Pt3Al7 (Im-3m)

This crystal was modelled from Pt3Ga7 (Im-3m) by replacing Ga by Al.

We optimised the atoms and lattice with plane-wave LDA in VASP, keeping the symmetry. For comparison we relaxed it with the machine-learned potential SevenNet-0.

Computing times, on virtual CPUs of a shared server
Method | k-points | One run
LDA (VASP) | 5×5×5 | 2.2 min on 1 CPU
SevenNet-0 | n/a | under 1 s on 1 CPU
One run is the wall time to compute the 20-atom cell from scratch, at fixed geometry with those k-points, plus any analysis of its bands, orbitals and charges, which differs between methods.

The density of states is a broadened average over interpolated bands, and can be 20% or more from the value at the Fermi level itself. The orbitals' densities at the program's own Fermi level add up to more than the LDA density of states. Two such values in three are over 10% too low, and some by half. In a related crystal, the density of states within 0.4 eV of E_F still moved on a denser k-mesh.

Method | Formation energy (eV/atom) | Volume per atom (Å³) | Bulk modulus (GPa) | Density of states within 0.4 eV of E_F (states/eV per atom)
LDA | −0.798 | 16.36 | n/a | 0.26
SevenNet-0 | −0.815 | 17.11 | 120 | n/a

It has no band gap in LDA, and the states at the Fermi level are mainly Pt d, Pt p and Al p.

At 0 K, SevenNet-0 finds no imaginary vibration at the zone centre.

The crystal is cubic (Im-3m). Its primitive cell in POSCAR format:
Pt3Al7
1.0
-4.3412 4.3412 4.3412
4.3412 -4.3412 4.3412
4.3412 4.3412 -4.3412
Al Pt
14 6
Direct
0.75 0.25 0.5
0.75 0.5 0.25
0.5 0.25 0.75
0.25 0.5 0.75
0.25 0.75 0.5
0.5 0.75 0.25
0 0 0.323
0 0.323 0
0.323 0 0
0.677 0.677 0.677
0 0 0.677
0 0.677 0
0.677 0 0
0.323 0.323 0.323
0.659 0.659 0
0.341 0 0.341
0 0.341 0.341
0.341 0.341 0
0.659 0 0.659
0 0.659 0.659